Relaxed structures: HfSe2

The amount of P in strained HfSe2 was varied, by putting it in place of one Se atom in cells of 27, 12 and 6 atoms. In each cell the atoms and the lattice normal to the strained plane relaxed.

HfSe2 (P-3m1), under -1% of biaxial strain in the (0001) plane, relaxed in PBE+D3(BJ) (GPAW):
{"group": "P-3m1", "cell": {"a": 3.678, "c": 6.089}, "sites": [["Hf", "1a", 0, 0, 0], ["Se", "2d", "1/3", "2/3", 0.2634]]}

P substituting for Se in HfSe2 (P-3m1), under -1% of biaxial strain in the (0001) plane, 5.56% P, relaxed in PBE+D3(BJ) (GPAW):
{"group": "R3m", "cell": {"a": 11.034, "c": 18.213}, "sites": [["Hf", "9b", 0.2155, 0.1077, 0.1084], ["Hf", "9b", 0.2217, 0.1108, 0.7788], ["Hf", "9b", 0.2218, 0.4437, 0.1108], ["P", "3a", 0, 0, 0.0279], ["Se", "3a", 0, 0, 0.3563], ["Se", "3a", 0, 0, 0.6902], ["Se", "9b", 0.1094, 0.5547, 0.866], ["Se", "9b", 0.1097, 0.5548, 0.5327], ["Se", "9b", 0.1109, 0.2218, 0.5326], ["Se", "18c", 0.0001, 0.3343, 0.023]]}

P substituting for Se in HfSe2 (P-3m1), under -1% of biaxial strain in the (0001) plane, 12.5% P, relaxed in PBE+D3(BJ) (GPAW):
12
Lattice="-3.6781 -0.0188 5.945 3.6781 -0.0188 5.945 -3.6781 6.3706 -0.0203" pbc="T T T"
Se -1.839 1.048 4.332
Se -3.675 4.218 4.327
Se -0.003 4.218 4.327
P 1.839 1.049 4.434
Hf 0.038 0.004 5.911
Hf 3.64 0.004 5.911
Hf 1.839 3.124 5.923
Hf -1.839 3.167 5.926
Se -5.517 5.306 7.508
Se -1.839 5.282 7.53
Se -3.658 2.104 7.554
Se -0.021 2.104 7.554

P substituting for Se in HfSe2 (P-3m1), under -1% of biaxial strain in the (0001) plane, 25% P, relaxed in PBE+D3(BJ) (GPAW):
6
Lattice="3.6781 0 0 -1.839 3.1853 0 0 0 11.6947" pbc="T T T"
Hf 0 0 0.056
Se 0 2.124 1.664
P 1.839 1.062 4.273
Hf 0 0 5.737
Se 0 2.124 7.365
Se 1.839 1.062 10.142
